Relaxed structures: TaW3S6Se2

In TaW3S6Se2, one Se atom in 4 was replaced by Cl, As or Br. All runs used one cell of 24 atoms, in which the atoms and the lattice relaxed.

TaW3S6Se2 (Pmm2), relaxed in r2SCAN+D3(BJ) (VASP):
{"group": "Pmm2", "cell": {"a": 3.242, "b": 12.49, "c": 5.617}, "sites": [["S", "2g", 0, 0.1267, 0.1642], ["S", "2g", 0, 0.3771, 0.8341], ["S", "2h", 0.5, 0.3769, 0.3335], ["Se", "2h", 0.5, 0.1338, 0.6689], ["Ta", "1c", 0.5, 0, 0.3207], ["W", "1a", 0, 0, 0.8436], ["W", "1b", 0, 0.5, 0.1673], ["W", "1d", 0.5, 0.5, 0.667]]}

TaW3S6Se2 (Pmm2), relaxed in rev-vdW-DF2 (VASP):
{"group": "Pmm2", "cell": {"a": 3.241, "b": 12.493, "c": 5.616}, "sites": [["S", "2g", 0, 0.3756, 0.3335], ["S", "2h", 0.5, 0.1278, 0.1639], ["S", "2h", 0.5, 0.3759, 0.8343], ["Se", "2g", 0, 0.136, 0.6689], ["Ta", "1a", 0, 0, 0.3224], ["W", "1b", 0, 0.5, 0.667], ["W", "1c", 0.5, 0, 0.842], ["W", "1d", 0.5, 0.5, 0.1674]]}

Cl substituting for Se in TaW3S6Se2 (Pmm2), 1 in 4, relaxed in r2SCAN+D3(BJ) (VASP):
24
Lattice="6.4552 0 0 -3.2276 0.0016 -5.5862 0 12.4829 -0.0035" pbc="T T T"
S -1.6 1.571 -4.687
S 1.6 1.571 -4.687
S -1.619 10.89 -4.679
S 1.619 10.89 -4.679
W -1.614 6.247 -4.649
W 1.614 6.247 -4.649
Ta 0 12.476 -3.788
Ta 3.228 12.475 -3.77
S 0 4.703 -3.722
S 3.228 4.703 -3.722
S 0 7.789 -3.719
S 3.228 7.788 -3.721
Se 0 1.668 -1.856
W 0 6.243 -1.858
W 3.228 6.246 -1.858
Se 3.228 10.777 -1.857
Cl 0 10.881 -1.854
Se 3.228 1.684 -1.843
S 1.614 4.705 -0.924
S 4.841 4.705 -0.924
S 1.612 7.785 -0.924
S 4.843 7.785 -0.924
W 1.626 12.475 -0.896
W 4.83 12.475 -0.896

Cl substituting for Se in TaW3S6Se2 (Pmm2), 1 in 4, relaxed in rev-vdW-DF2 (VASP):
24
Lattice="6.4559 0 0 -3.2279 0.0012 -5.5866 0 12.4857 -0.0026" pbc="T T T"
S -1.601 1.588 -4.687
S 1.601 1.588 -4.687
S -1.619 10.877 -4.679
S 1.619 10.877 -4.679
W -1.614 6.246 -4.648
W 1.614 6.246 -4.648
Ta 0 12.478 -3.783
Ta 3.228 12.478 -3.768
S 0 4.685 -3.722
S 3.228 4.686 -3.721
S 0 7.804 -3.719
S 3.228 7.803 -3.721
Se 0 1.697 -1.855
W 0 6.242 -1.857
W 3.228 6.245 -1.857
Se 3.228 10.756 -1.857
Cl 0 10.877 -1.851
Se 3.228 1.708 -1.844
S 1.615 4.688 -0.923
S 4.841 4.688 -0.923
S 1.612 7.8 -0.924
S 4.844 7.8 -0.924
W 1.625 12.478 -0.898
W 4.831 12.478 -0.898

As substituting for Se in TaW3S6Se2 (Pmm2), 1 in 4, relaxed in r2SCAN+D3(BJ) (VASP):
24
Lattice="6.4748 0 0 -3.2374 -0.0044 -5.6072 0 12.5162 0.0098" pbc="T T T"
S -1.62 1.552 -4.698
S 1.62 1.552 -4.698
W -1.619 6.265 -4.669
W 1.619 6.265 -4.669
S -1.611 10.952 -4.672
S 1.611 10.952 -4.672
Ta 0 0.008 -3.732
S 0 4.726 -3.738
S 3.237 4.726 -3.734
S 0 7.803 -3.736
S 3.237 7.805 -3.738
Ta 3.237 12.503 -3.749
Se 0 1.748 -1.854
W 0 6.264 -1.867
W 3.237 6.27 -1.867
Se 3.237 1.647 -1.837
As 0 10.724 -1.832
Se 3.237 10.832 -1.829
S 1.621 4.732 -0.928
S 4.854 4.732 -0.928
S 1.614 7.804 -0.932
S 4.86 7.804 -0.932
W 1.525 12.496 -0.923
W 4.949 12.496 -0.923

As substituting for Se in TaW3S6Se2 (Pmm2), 1 in 4, relaxed in rev-vdW-DF2 (VASP):
24
Lattice="6.4707 0 0 -3.2354 -0.0017 -5.5966 0 12.5357 0.0036" pbc="T T T"
S -1.619 1.575 -4.691
S 1.619 1.575 -4.691
W -1.618 6.276 -4.661
W 1.618 6.276 -4.661
S -1.614 10.958 -4.67
S 1.614 10.958 -4.67
Ta 0 0.018 -3.73
S 0 4.718 -3.733
S 3.235 4.719 -3.73
S 0 7.831 -3.73
S 3.235 7.833 -3.733
Ta 3.235 12.526 -3.736
Se 0 1.766 -1.852
W 0 6.274 -1.865
W 3.235 6.279 -1.865
Se 3.235 1.69 -1.834
As 0 10.708 -1.833
Se 3.235 10.817 -1.837
S 1.62 4.723 -0.929
S 4.851 4.723 -0.929
S 1.614 7.83 -0.93
S 4.857 7.83 -0.93
W 1.546 12.52 -0.935
W 4.925 12.52 -0.935

Br substituting for Se in TaW3S6Se2 (Pmm2), 1 in 4, relaxed in r2SCAN+D3(BJ) (VASP):
24
Lattice="6.4748 0 0 -3.2374 0.0013 -5.6 0 12.5346 -0.003" pbc="T T T"
S -1.609 1.599 -4.697
S 1.609 1.599 -4.697
W -1.62 6.26 -4.66
W 1.62 6.26 -4.66
S -1.623 10.972 -4.687
S 1.623 10.972 -4.687
Ta 0 0.022 -3.804
Ta 3.237 0.019 -3.777
S 0 4.719 -3.731
S 3.237 4.719 -3.731
S 0 7.798 -3.731
S 3.237 7.8 -3.73
Se 0 1.675 -1.858
W 0 6.258 -1.862
W 3.237 6.259 -1.863
Br 0 10.798 -1.858
Se 3.237 10.858 -1.861
Se 3.237 1.709 -1.849
W 1.64 0.017 -0.889
W 4.835 0.017 -0.889
S 1.618 4.721 -0.927
S 4.856 4.721 -0.927
S 1.62 7.795 -0.926
S 4.855 7.795 -0.926

Br substituting for Se in TaW3S6Se2 (Pmm2), 1 in 4, relaxed in rev-vdW-DF2 (VASP):
24
Lattice="6.4757 0 0 -3.2379 0.0014 -5.6002 0 12.5349 -0.0031" pbc="T T T"
S -1.609 1.615 -4.697
S 1.609 1.615 -4.697
W -1.62 6.259 -4.66
W 1.62 6.259 -4.66
S -1.623 10.955 -4.688
S 1.623 10.955 -4.688
Ta 0 0.022 -3.8
Ta 3.238 0.019 -3.777
S 0 4.702 -3.731
S 3.238 4.702 -3.731
S 0 7.814 -3.731
S 3.238 7.816 -3.73
Se 0 1.702 -1.858
Se 3.238 1.733 -1.851
W 0 6.257 -1.862
W 3.238 6.258 -1.863
Br 0 10.786 -1.858
Se 3.238 10.833 -1.862
W 1.64 0.017 -0.892
W 4.836 0.017 -0.892
S 1.619 4.704 -0.926
S 4.857 4.704 -0.926
S 1.62 7.81 -0.925
S 4.856 7.81 -0.925
